Relaxed structures: GeSi2C3

In GeSi2C3, every Si atom was replaced by Sn or Pb. Each began in the structure of GeSi2C3, and the atoms and the lattice relaxed within its symmetry.

GeSi2C3 (P3m1), unstable to distortion according to a learned potential, relaxed in rev-vdW-DF2 (VASP):
{"group": "P3m1", "cell": {"a": 2.783, "c": 10.402}, "sites": [["C", "1b", "1/3", "2/3", 0.3502], ["C", "1c", "2/3", "1/3", 0.1539], ["C", "1c", "2/3", "1/3", 0.3003], ["Ge", "1a", 0, 0, 0.8352], ["Si", "1a", 0, 0, 0.0726], ["Si", "1b", "1/3", "2/3", 0.5377]]}
